Relaxed structures: SnSTe

One point defect at a time was put into SnSTe: Sn vacancy (6-fold site); Te vacancy. The perfect cell has 36 atoms. Its lattice was held, and the atoms relaxed.

SnSTe (Imma), relaxed in r2SCAN:
{"group": "Imma", "cell": {"a": 7.588, "b": 8.367, "c": 10.813}, "sites": [["S", "8h", 0, 0.0355, 0.7423], ["Sn", "4b", 0, 0, 0.5], ["Sn", "4d", 0.25, 0.25, 0.75], ["Te", "8i", 0.2297, 0.25, 0.0207]]}

A neutral Sn vacancy (6-fold site) in SnSTe (Imma), 36-atom cell, relaxed in r2SCAN:
{"group": "C2/m", "cell": {"a": 13.672, "b": 22.765, "c": 8.367, "beta": 127.73}, "sites": [["S", "4i", 0.2141, 0.5, 0.1845], ["S", "4i", 0.2483, 0, 0.2088], ["S", "8j", 0.2398, 0.3328, 0.2066], ["S", "8j", 0.2441, 0.3354, 0.7901], ["Sn", "2a", 0, 0, 0], ["Sn", "4e", 0.25, 0.25, 0], ["Sn", "4g", 0, 0.3292, 0], ["Sn", "4h", 0, 0.3295, 0.5], ["Sn", "8j", 0.2342, 0.4211, 0.9967], ["Te", "8j", 0.0193, 0.2375, 0.2704], ["Te", "8j", 0.0194, 0.0626, 0.3215], ["Te", "8j", 0.0324, 0.4169, 0.2864]]}

A neutral Sn vacancy (6-fold site) in SnSTe (Imma), 36-atom cell, relaxed in PBEsol:
{"group": "C2/m", "cell": {"a": 13.571, "b": 22.075, "c": 8.388, "beta": 128.18}, "sites": [["S", "4i", 0.2141, 0.5, 0.1916], ["S", "4i", 0.2491, 0.5, 0.7889], ["S", "8j", 0.2427, 0.3316, 0.2132], ["S", "8j", 0.2468, 0.3356, 0.7916], ["Sn", "2a", 0, 0, 0], ["Sn", "4e", 0.25, 0.25, 0], ["Sn", "4g", 0, 0.3277, 0], ["Sn", "4h", 0, 0.3289, 0.5], ["Sn", "8j", 0.2372, 0.4204, 0.0021], ["Te", "8j", 0.0206, 0.0656, 0.3246], ["Te", "8j", 0.0233, 0.2336, 0.2755], ["Te", "8j", 0.0348, 0.4184, 0.2871]]}

A neutral Te vacancy in SnSTe (Imma), 36-atom cell, relaxed in r2SCAN:
35
Lattice="8.3669 0 0 0 0 -10.8127 -4.1834 11.3824 -5.4063" pbc="T T T"
Te 0 7.755 -13.733
Te 0 11.092 -13.71
Sn 2.123 5.74 -13.473
Sn 6.244 5.74 -13.473
Te 4.183 7.866 -13.29
S -1.801 5.7 -10.852
S 1.801 5.7 -10.852
S 1.762 1.827 -10.764
S 6.604 1.827 -10.764
Sn 0 3.792 -10.827
Sn 0 7.579 -10.798
Sn 0 11.38 -10.771
S -1.799 9.461 -10.738
S 1.799 9.461 -10.738
Te 4.183 3.95 -8.341
Te 4.183 7.432 -8.274
Sn 2.215 1.91 -8.094
Sn 6.152 1.91 -8.094
Sn -2.075 9.442 -8.141
Sn 2.075 9.442 -8.141
Te 0 3.813 -7.866
Te 0 7.357 -7.87
S -2.433 9.6 -5.471
S 2.433 9.6 -5.471
S 2.403 1.911 -5.441
S 5.964 1.911 -5.441
Sn 4.183 7.627 -5.357
Sn 4.183 3.817 -5.334
S 2.391 5.706 -5.292
S 5.976 5.706 -5.292
Te 0 0.122 -3.187
Te 0 3.691 -2.903
Te 4.183 0.116 -2.469
Te 4.183 3.69 -2.42
Sn 0 0.054 -0.418

A neutral Te vacancy in SnSTe (Imma), 36-atom cell, relaxed in PBEsol:
35
Lattice="8.3881 0 0 0 0 -10.6687 -4.1941 11.0377 -5.3343" pbc="T T T"
Te 0 7.634 -13.608
Te 0 10.616 -13.577
Sn 2.21 5.592 -13.275
Sn 6.178 5.592 -13.275
Te 4.194 7.732 -13.074
S 1.788 1.825 -10.707
S 6.6 1.825 -10.707
Sn 0 3.69 -10.692
S -1.826 5.551 -10.676
S 1.826 5.551 -10.676
Sn 0 7.357 -10.638
S -1.824 9.171 -10.628
S 1.824 9.171 -10.628
Te 4.194 3.668 -8.234
Te 4.194 7.106 -8.219
Sn -2.108 9.149 -8.033
Sn 2.108 9.149 -8.033
Sn 2.042 1.726 -7.947
Sn 6.346 1.726 -7.947
Te 0 3.861 -7.742
Te 0 7.077 -7.705
S -2.438 9.323 -5.377
S 2.438 9.323 -5.377
Sn 4.194 0.002 -5.278
S 2.384 1.831 -5.275
S 6.004 1.831 -5.275
Sn 4.194 3.671 -5.282
Sn 4.194 7.4 -5.299
S 2.389 5.54 -5.242
S 5.999 5.54 -5.242
Te 0 0.205 -3.225
Te 0 3.647 -2.948
Te 4.194 0.122 -2.377
Te 4.194 3.516 -2.321
Sn 0 0.102 -0.448
